Relaxed structures: KLi2AuO2

The Li and Au atoms of KLi2AuO2 were arranged in different patterns on the sites that they share. All patterns used one cell of 12 atoms with 6 of these sites, and the atoms and the lattice relaxed.

KLi2AuO2 (I4mm), relaxed in PBE (Quantum ESPRESSO):
{"group": "I4mm", "cell": {"a": 3.916, "c": 11.631}, "sites": [["Au", "2a", 0, 0, 0.0123], ["K", "2a", 0, 0, 0.4067], ["Li", "4b", 0, 0.5, 0.2287], ["O", "2a", 0, 0, 0.1861], ["O", "2a", 0, 0, 0.8325]]}

KLi2AuO2 (Imm2), relaxed in PBE (Quantum ESPRESSO):
{"group": "Imm2", "cell": {"a": 3.95, "b": 4.17, "c": 11.611}, "sites": [["Au", "2a", 0, 0, 0.3398], ["K", "2b", 0, 0.5, 0.5845], ["Li", "2a", 0, 0, 0.7382], ["Li", "2b", 0, 0.5, 0.9877], ["O", "2b", 0, 0.5, 0.1402], ["O", "2b", 0, 0.5, 0.8146]]}
